Relaxed structures: Ti3MoSi2C6

Biaxial strain was applied to Ti3MoSi2C6 in the (001) plane. Positive strain is tensile. Indices refer to the conventional cell of the ordered crystal (C2). The atoms and the rest of the lattice relaxed, so that the only stress is the imposed one.

Ti3MoSi2C6 (C2), -2% biaxial strain in the (001) plane, relaxed in r2SCAN:
{"group": "C2", "cell": {"a": 10.04, "b": 4.485, "c": 6.666, "beta": 107.2}, "sites": [["C", "4c", 0.0086, 0.9911, 0.2507], ["C", "4c", 0.1629, 0.5131, 0.105], ["C", "4c", 0.1737, 0.5066, 0.5751], ["Mo", "2a", 0, 0.2452, 0], ["Si", "4c", 0.1706, 0.7518, 0.3452], ["Ti", "2b", 0, 0.2521, 0.5], ["Ti", "4c", 0.1679, 0.7389, 0.835]]}

Ti3MoSi2C6 (C2), -2% biaxial strain in the (001) plane, relaxed in PBEsol:
{"group": "C2", "cell": {"a": 9.978, "b": 4.466, "c": 6.648, "beta": 107.03}, "sites": [["C", "4c", 0.0081, 0.9921, 0.2501], ["C", "4c", 0.1629, 0.5125, 0.105], ["C", "4c", 0.173, 0.5078, 0.5759], ["Mo", "2a", 0, 0.2446, 0], ["Si", "4c", 0.1707, 0.7518, 0.3454], ["Ti", "2b", 0, 0.2516, 0.5], ["Ti", "4c", 0.1678, 0.7377, 0.8358]]}

Ti3MoSi2C6 (C2), -1% biaxial strain in the (001) plane, relaxed in r2SCAN:
{"group": "C2", "cell": {"a": 10.142, "b": 4.531, "c": 6.604, "beta": 107.67}, "sites": [["C", "4c", 0.0096, 0.9901, 0.2514], ["C", "4c", 0.1629, 0.5105, 0.1042], ["C", "4c", 0.1742, 0.5051, 0.5764], ["Mo", "2a", 0, 0.2467, 0], ["Si", "4c", 0.1708, 0.7519, 0.3451], ["Ti", "2b", 0, 0.2548, 0.5], ["Ti", "4c", 0.1674, 0.7415, 0.8355]]}

Ti3MoSi2C6 (C2), -1% biaxial strain in the (001) plane, relaxed in PBEsol:
{"group": "C2", "cell": {"a": 10.08, "b": 4.512, "c": 6.581, "beta": 107.5}, "sites": [["C", "4c", 0.0091, 0.9909, 0.2511], ["C", "4c", 0.1629, 0.5095, 0.1044], ["C", "4c", 0.1736, 0.5063, 0.5773], ["Mo", "2a", 0, 0.246, 0], ["Si", "4c", 0.1709, 0.7522, 0.3454], ["Ti", "2b", 0, 0.2548, 0.5], ["Ti", "4c", 0.1673, 0.7406, 0.8364]]}

Ti3MoSi2C6 (C2), +1% biaxial strain in the (001) plane, relaxed in r2SCAN:
{"group": "C2", "cell": {"a": 10.347, "b": 4.622, "c": 6.495, "beta": 108.93}, "sites": [["C", "4c", 0.0113, 0.9887, 0.2527], ["C", "4c", 0.1628, 0.5065, 0.1027], ["C", "4c", 0.1751, 0.5028, 0.5785], ["Mo", "2a", 0, 0.2489, 0], ["Si", "4c", 0.1712, 0.7524, 0.3449], ["Ti", "2b", 0, 0.2586, 0.5], ["Ti", "4c", 0.1668, 0.7458, 0.8364]]}

Ti3MoSi2C6 (C2), +1% biaxial strain in the (001) plane, relaxed in PBEsol:
{"group": "C2", "cell": {"a": 10.284, "b": 4.603, "c": 6.462, "beta": 108.82}, "sites": [["C", "4c", 0.011, 0.9894, 0.2527], ["C", "4c", 0.1629, 0.5049, 0.1033], ["C", "4c", 0.1745, 0.5037, 0.5798], ["Mo", "2a", 0, 0.248, 0], ["Si", "4c", 0.1714, 0.7529, 0.3454], ["Ti", "2b", 0, 0.2595, 0.5], ["Ti", "4c", 0.1666, 0.7454, 0.8377]]}

Ti3MoSi2C6 (C2), +2% biaxial strain in the (001) plane, relaxed in r2SCAN:
{"group": "C2", "cell": {"a": 10.45, "b": 4.668, "c": 6.447, "beta": 109.7}, "sites": [["C", "4c", 0.0122, 0.9883, 0.2534], ["C", "4c", 0.1628, 0.5051, 0.1019], ["C", "4c", 0.1754, 0.5017, 0.5794], ["Mo", "2a", 0, 0.2496, 0], ["Si", "4c", 0.1715, 0.7526, 0.3447], ["Ti", "2b", 0, 0.2599, 0.5], ["Ti", "4c", 0.1666, 0.7476, 0.8368]]}

Ti3MoSi2C6 (C2), +2% biaxial strain in the (001) plane, relaxed in PBEsol:
{"group": "C2", "cell": {"a": 10.386, "b": 4.649, "c": 6.41, "beta": 109.71}, "sites": [["C", "4c", 0.012, 0.9889, 0.2535], ["C", "4c", 0.163, 0.5033, 0.1027], ["C", "4c", 0.1749, 0.5025, 0.5807], ["Mo", "2a", 0, 0.2487, 0], ["Si", "4c", 0.1717, 0.7529, 0.3453], ["Ti", "2b", 0, 0.2609, 0.5], ["Ti", "4c", 0.1663, 0.7474, 0.8381]]}

Ti3MoSi2C6 (C2), +2% biaxial strain in the (001) plane, other dimensions held, relaxed in r2SCAN:
{"group": "C2", "cell": {"a": 10.45, "b": 4.668, "c": 6.56, "beta": 108.59}, "sites": [["C", "4c", 0.0114, 0.9893, 0.252], ["C", "4c", 0.1624, 0.5057, 0.1019], ["C", "4c", 0.1749, 0.5026, 0.5785], ["Mo", "2a", 0, 0.2495, 0], ["Si", "4c", 0.1711, 0.7524, 0.3446], ["Ti", "2b", 0, 0.2587, 0.5], ["Ti", "4c", 0.1667, 0.7459, 0.8362]]}

Ti3MoSi2C6 (C2), +2% biaxial strain in the (001) plane, other dimensions held, relaxed in PBEsol:
{"group": "C2", "cell": {"a": 10.386, "b": 4.649, "c": 6.531, "beta": 108.43}, "sites": [["C", "4c", 0.0111, 0.99, 0.2518], ["C", "4c", 0.1624, 0.5042, 0.1023], ["C", "4c", 0.1744, 0.5035, 0.5796], ["Mo", "2a", 0, 0.2486, 0], ["Si", "4c", 0.1713, 0.7528, 0.345], ["Ti", "2b", 0, 0.2594, 0.5], ["Ti", "4c", 0.1665, 0.7455, 0.8373]]}
